Relaxed structures: Co2Ni2GeSi3

Biaxial strain was applied to Co2Ni2GeSi3 in the (100) plane. Positive strain is tensile. Indices refer to the conventional cell of the ordered crystal (Pm). The atoms and the rest of the lattice relaxed, so that the only stress is the imposed one.

Co2Ni2GeSi3 (Pm), -1.5% biaxial strain in the (100) plane, relaxed in PBEsol (VASP):
{"group": "Pm", "cell": {"a": 5.299, "b": 3.107, "c": 5.701, "beta": 90.14}, "sites": [["Co", "1b", 0.4946, 0.5, 0.3114], ["Co", "1b", 0.9902, 0.5, 0.1957], ["Ge", "1b", 0.3149, 0.5, 0.9307], ["Ni", "1a", 0.5121, 0, 0.6841], ["Ni", "1a", 0.995, 0, 0.8066], ["Si", "1a", 0.1866, 0, 0.423], ["Si", "1a", 0.6892, 0, 0.0841], ["Si", "1b", 0.8173, 0.5, 0.5644]]}

Co2Ni2GeSi3 (Pm), -3% biaxial strain in the (100) plane, relaxed in PBEsol (VASP):
{"group": "Pm", "cell": {"a": 5.389, "b": 3.06, "c": 5.614, "beta": 90.27}, "sites": [["Co", "1b", 0.4944, 0.5, 0.3133], ["Co", "1b", 0.9896, 0.5, 0.1933], ["Ge", "1b", 0.3139, 0.5, 0.9306], ["Ni", "1a", 0.5143, 0, 0.6834], ["Ni", "1a", 0.9948, 0, 0.8085], ["Si", "1a", 0.1869, 0, 0.4252], ["Si", "1a", 0.6886, 0, 0.0822], ["Si", "1b", 0.8177, 0.5, 0.5635]]}

Co2Ni2GeSi3 (Pm), -4.5% biaxial strain in the (100) plane, relaxed in PBEsol (VASP):
{"group": "Pm", "cell": {"a": 5.481, "b": 3.013, "c": 5.528, "beta": 90.37}, "sites": [["Co", "1b", 0.4939, 0.5, 0.3148], ["Co", "1b", 0.989, 0.5, 0.1913], ["Ge", "1b", 0.3125, 0.5, 0.9305], ["Ni", "1a", 0.5166, 0, 0.6832], ["Ni", "1a", 0.9944, 0, 0.8097], ["Si", "1a", 0.1876, 0, 0.4273], ["Si", "1a", 0.6884, 0, 0.0807], ["Si", "1b", 0.8175, 0.5, 0.5624]]}

Co2Ni2GeSi3 (Pm), -4.5% biaxial strain in the (100) plane, other dimensions held, relaxed in PBEsol (VASP):
{"group": "Pm", "cell": {"a": 5.222, "b": 3.013, "c": 5.528, "beta": 90.03}, "sites": [["Co", "1b", 0.4925, 0.5, 0.3143], ["Co", "1b", 0.9881, 0.5, 0.1923], ["Ge", "1b", 0.3164, 0.5, 0.9302], ["Ni", "1a", 0.5149, 0, 0.6828], ["Ni", "1a", 0.9976, 0, 0.8091], ["Si", "1a", 0.1848, 0, 0.4246], ["Si", "1a", 0.6865, 0, 0.0821], ["Si", "1b", 0.8193, 0.5, 0.5645]]}
